Relaxed structures: Ga2O3

Biaxial strain was applied to Ga2O3 in the (100) plane. Positive strain is tensile. The atoms and the rest of the lattice relaxed, so that the only stress is the imposed one.

Ga2O3 (C2/m), -2% biaxial strain in the (100) plane, relaxed in PBEsol (VASP):
{"group": "C2/m", "cell": {"a": 12.545, "b": 2.989, "c": 5.697, "beta": 102.79}, "sites": [["Ga", "4i", 0.0871, 0, 0.7915], ["Ga", "4i", 0.1597, 0.5, 0.3137], ["O", "4i", 0.0003, 0.5, 0.7417], ["O", "4i", 0.1648, 0, 0.1039], ["O", "4i", 0.174, 0, 0.5646]]}

Ga2O3 (C2/m), -1% biaxial strain in the (100) plane, relaxed in PBEsol (VASP):
{"group": "C2/m", "cell": {"a": 12.415, "b": 3.02, "c": 5.756, "beta": 103.26}, "sites": [["Ga", "4i", 0.0888, 0, 0.7933], ["Ga", "4i", 0.1591, 0.5, 0.3141], ["O", "4i", 0.0021, 0.5, 0.7428], ["O", "4i", 0.1649, 0, 0.1068], ["O", "4i", 0.1736, 0, 0.5637]]}

Ga2O3 (C2/m), +1% biaxial strain in the (100) plane, relaxed in PBEsol (VASP):
{"group": "C2/m", "cell": {"a": 12.152, "b": 3.081, "c": 5.872, "beta": 104.14}, "sites": [["Ga", "4i", 0.092, 0, 0.7968], ["Ga", "4i", 0.1583, 0.5, 0.314], ["O", "4i", 0.0054, 0.5, 0.7453], ["O", "4i", 0.1653, 0, 0.1114], ["O", "4i", 0.1727, 0, 0.562]]}

Ga2O3 (C2/m), +2% biaxial strain in the (100) plane, relaxed in PBEsol (VASP):
{"group": "C2/m", "cell": {"a": 12.025, "b": 3.111, "c": 5.93, "beta": 104.58}, "sites": [["Ga", "4i", 0.0935, 0, 0.7984], ["Ga", "4i", 0.1579, 0.5, 0.3138], ["O", "4i", 0.0071, 0.5, 0.7467], ["O", "4i", 0.1654, 0, 0.1133], ["O", "4i", 0.1722, 0, 0.5613]]}

Ga2O3 (C2/m), +2% biaxial strain in the (100) plane, other dimensions held, relaxed in PBEsol (VASP):
{"group": "C2/m", "cell": {"a": 12.295, "b": 3.111, "c": 5.93, "beta": 103.98}, "sites": [["Ga", "4i", 0.0908, 0, 0.7965], ["Ga", "4i", 0.158, 0.5, 0.3143], ["O", "4i", 0.0055, 0.5, 0.7433], ["O", "4i", 0.1615, 0, 0.1114], ["O", "4i", 0.1738, 0, 0.5652]]}
